Relaxed structures: Al3As2Sb

One point defect at a time was put into Al3As2Sb: Al vacancy (site 3 of 6); As vacancy (site 1 of 4); As-on-Sb antisite (site 2 of 2). The perfect cell has 36 atoms. Its lattice was held, and the atoms relaxed.

A neutral Al vacancy (site 3 of 6) in Al3As2Sb (P3m1), 36-atom cell, relaxed in PBE (VASP):
{"group": "P31m", "cell": {"a": 7.203, "c": 20.576}, "sites": [["Al", "1a", 0, 0, 0.0069], ["Al", "1a", 0, 0, 0.6639], ["Al", "2b", "1/3", "2/3", 0.0078], ["Al", "2b", "1/3", "2/3", 0.3193], ["Al", "2b", "1/3", "2/3", 0.6595], ["Al", "3c", 0, 0.3107, 0.5006], ["Al", "3c", 0, 0.3315, 0.1697], ["Al", "3c", 0, 0.3355, 0.8467], ["As", "1a", 0, 0, 0.1277], ["As", "2b", "1/3", "2/3", 0.1294], ["As", "3c", 0, 0.3223, 0.2905], ["As", "3c", 0, 0.3288, 0.6227], ["As", "3c", 0, 0.3344, 0.9676], ["Sb", "1a", 0, 0, 0.4253], ["Sb", "1a", 0, 0, 0.7952], ["Sb", "2b", "1/3", "2/3", 0.4522], ["Sb", "2b", "1/3", "2/3", 0.7921]]}

A neutral As vacancy (site 1 of 4) in Al3As2Sb (P3m1), 36-atom cell, spin-polarized, relaxed in PBE (VASP):
{"group": "P31m", "cell": {"a": 7.203, "c": 20.576}, "sites": [["Al", "1a", 0, 0, 0.0281], ["Al", "1a", 0, 0, 0.3232], ["Al", "1a", 0, 0, 0.6619], ["Al", "2b", "1/3", "2/3", 0.004], ["Al", "2b", "1/3", "2/3", 0.3163], ["Al", "2b", "1/3", "2/3", 0.6661], ["Al", "3c", 0, 0.3195, 0.156], ["Al", "3c", 0, 0.3262, 0.8491], ["Al", "3c", 0, 0.3372, 0.5029], ["As", "2b", "1/3", "2/3", 0.1242], ["As", "3c", 0, 0.3232, 0.9714], ["As", "3c", 0, 0.3261, 0.2791], ["As", "3c", 0, 0.336, 0.6254], ["Sb", "1a", 0, 0, 0.4544], ["Sb", "1a", 0, 0, 0.7932], ["Sb", "2b", "1/3", "2/3", 0.4492], ["Sb", "2b", "1/3", "2/3", 0.7991]]}

A neutral As-on-Sb antisite (site 2 of 2) in Al3As2Sb (P3m1), 36-atom cell, relaxed in PBE (VASP):
{"group": "P31m", "cell": {"a": 7.203, "c": 20.576}, "sites": [["Al", "1a", 0, 0, 0.0041], ["Al", "1a", 0, 0, 0.3225], ["Al", "1a", 0, 0, 0.6705], ["Al", "2b", "1/3", "2/3", 0.001], ["Al", "2b", "1/3", "2/3", 0.3241], ["Al", "2b", "1/3", "2/3", 0.6643], ["Al", "3c", 0, 0.3152, 0.8413], ["Al", "3c", 0, 0.331, 0.5062], ["Al", "3c", 0, 0.3346, 0.1629], ["As", "1a", 0, 0, 0.1255], ["As", "1a", 0, 0, 0.7944], ["As", "2b", "1/3", "2/3", 0.1232], ["As", "3c", 0, 0.3299, 0.9631], ["As", "3c", 0, 0.3303, 0.6279], ["As", "3c", 0, 0.3343, 0.2849], ["Sb", "1a", 0, 0, 0.4536], ["Sb", "2b", "1/3", "2/3", 0.4557], ["Sb", "2b", "1/3", "2/3", 0.7949]]}
